Relaxed structures: IrRu6

In IrRu6, every Ir atom was replaced by Rh or Pd. Each began in the structure of IrRu6, and the atoms and the lattice relaxed within its symmetry.

IrRu6 (R-3m), relaxed in SG4 (VASP):
{"group": "R-3m", "cell": {"a": 2.669, "c": 45.818}, "sites": [["Ir", "3a", 0, 0, 0], ["Ru", "6c", 0, 0, 0.1429], ["Ru", "6c", 0, 0, 0.285], ["Ru", "6c", 0, 0, 0.4287]]}

IrRu6 (R-3m), relaxed in r2SCAN+rVV10 (our DFT code):
{"group": "R-3m", "cell": {"a": 2.674, "c": 45.91}, "sites": [["Ir", "3a", 0, 0, 0], ["Ru", "6c", 0, 0, 0.1429], ["Ru", "6c", 0, 0, 0.285], ["Ru", "6c", 0, 0, 0.4287]]}

IrRu6 (R-3m), relaxed in HSE06 (our DFT code):
{"group": "R-3m", "cell": {"a": 2.662, "c": 45.703}, "sites": [["Ir", "3a", 0, 0, 0], ["Ru", "6c", 0, 0, 0.1429], ["Ru", "6c", 0, 0, 0.2849], ["Ru", "6c", 0, 0, 0.4287]]}

RhRu6 (R-3m), relaxed in PBEsol (our DFT code):
{"group": "R-3m", "cell": {"a": 2.664, "c": 45.74}, "sites": [["Rh", "3a", 0, 0, 0], ["Ru", "6c", 0, 0, 0.1428], ["Ru", "6c", 0, 0, 0.2852], ["Ru", "6c", 0, 0, 0.4284]]}

RhRu6 (R-3m), relaxed in SG4 (VASP):
{"group": "R-3m", "cell": {"a": 2.664, "c": 45.728}, "sites": [["Rh", "3a", 0, 0, 0], ["Ru", "6c", 0, 0, 0.1428], ["Ru", "6c", 0, 0, 0.2852], ["Ru", "6c", 0, 0, 0.4284]]}

RhRu6 (R-3m), relaxed in r2SCAN+rVV10 (our DFT code):
{"group": "R-3m", "cell": {"a": 2.669, "c": 45.822}, "sites": [["Rh", "3a", 0, 0, 0], ["Ru", "6c", 0, 0, 0.1429], ["Ru", "6c", 0, 0, 0.2851], ["Ru", "6c", 0, 0, 0.4284]]}

RhRu6 (R-3m), relaxed in HSE06 (our DFT code):
{"group": "R-3m", "cell": {"a": 2.657, "c": 45.628}, "sites": [["Rh", "3a", 0, 0, 0], ["Ru", "6c", 0, 0, 0.1428], ["Ru", "6c", 0, 0, 0.285], ["Ru", "6c", 0, 0, 0.4285]]}

PdRu6 (R-3m), relaxed in PBEsol (our DFT code):
{"group": "R-3m", "cell": {"a": 2.671, "c": 45.99}, "sites": [["Pd", "3a", 0, 0, 0], ["Ru", "6c", 0, 0, 0.143], ["Ru", "6c", 0, 0, 0.2838], ["Ru", "6c", 0, 0, 0.4287]]}

PdRu6 (R-3m), relaxed in SG4 (VASP):
{"group": "R-3m", "cell": {"a": 2.67, "c": 45.97}, "sites": [["Pd", "3a", 0, 0, 0], ["Ru", "6c", 0, 0, 0.143], ["Ru", "6c", 0, 0, 0.2839], ["Ru", "6c", 0, 0, 0.4287]]}

PdRu6 (R-3m), relaxed in r2SCAN+rVV10 (our DFT code):
{"group": "R-3m", "cell": {"a": 2.676, "c": 46.095}, "sites": [["Pd", "3a", 0, 0, 0], ["Ru", "6c", 0, 0, 0.143], ["Ru", "6c", 0, 0, 0.2837], ["Ru", "6c", 0, 0, 0.4287]]}

PdRu6 (R-3m), relaxed in HSE06 (our DFT code):
{"group": "R-3m", "cell": {"a": 2.666, "c": 45.951}, "sites": [["Pd", "3a", 0, 0, 0], ["Ru", "6c", 0, 0, 0.143], ["Ru", "6c", 0, 0, 0.2833], ["Ru", "6c", 0, 0, 0.4287]]}
